Ba4SrO5 (I4/m)

The starting structure is a calculated one from the Alexandria database (agm006086667).

How was it computed?
Structure relaxed by HSE06 in our DFT code. Also run on that structure: the hybrid B3LYP+SOC (our DFT code). Relaxed separately: r2SCAN (our DFT code) and the machine-learned potential MACE-MPA-0.

Computing times, on virtual CPUs of a shared AMD EPYC server
Method | k-points | One run
HSE06 (our DFT code) | 6×6×6 | 41 s on 6 CPUs
HSE06 (VASP) | 3×3×3 | not given
r2SCAN (our DFT code) | 6×6×6 | 44 s on 1 CPU
SCAN+rVV10 (VASP) | 6×6×6 | not given
rSCAN (VASP) | 6×6×6 | not given
B3LYP+SOC (our DFT code) | 3×3×3 | 2.5 min on 2 CPUs
MACE-MPA-0 | n/a | under 1 s on 1 CPU
One run is the wall time to compute the 10-atom cell from scratch, at fixed geometry with those k-points, plus any analysis of its bands, orbitals and charges, which differs between methods. Semilocal runs correct the energies, forces and stresses of HSE06 (VASP) for a coarse k-mesh, and a single run's time leaves them out.

B3LYP is a global hybrid with parameters that were fitted to molecules.

Where are the atoms?
data_Ba4SrO5
_symmetry_space_group_name_H-M 'I4/m'
_symmetry_Int_Tables_number 87
_cell_length_a 8.631
_cell_length_b 8.631
_cell_length_c 5.462
_cell_angle_alpha 90
_cell_angle_beta 90
_cell_angle_gamma 90
loop_
_atom_site_label
_atom_site_fract_x
_atom_site_fract_y
_atom_site_fract_z
O1 0 0 0.5
O2 0.2869 0.0955 0
Sr1 0 0 0
Ba1 0.2025 0.398 0

Ba has 6 O at 2.71 to 2.87 Å; Sr has 6 O at 2.61 to 2.73 Å.

What is known of its stability?
At 0 K, PBEsol in our DFT code finds no imaginary vibration at the zone centre.

What does the calculation predict?
Property | Method and value
Band gap (eV) | HSE06 gives 3.47, r2SCAN gives 2.53, B3LYP+SOC gives 3.89
Formation energy (eV/atom) | HSE06 gives −2.584, r2SCAN gives −2.790, MACE-MPA-0 gives −2.632
Volume per atom (Å³) | HSE06 gives 20.34, r2SCAN gives 20.46, MACE-MPA-0 gives 20.99
Bulk modulus (GPa) | MACE-MPA-0 gives 66
Harmonic-mean hole mass (m_e) | HSE06 gives 0.94, r2SCAN gives 1.00
Shear modulus (GPa) | MACE-MPA-0 gives 37
Debye temperature from elasticity (K) | MACE-MPA-0 gives 306

In HSE06 the gap is direct.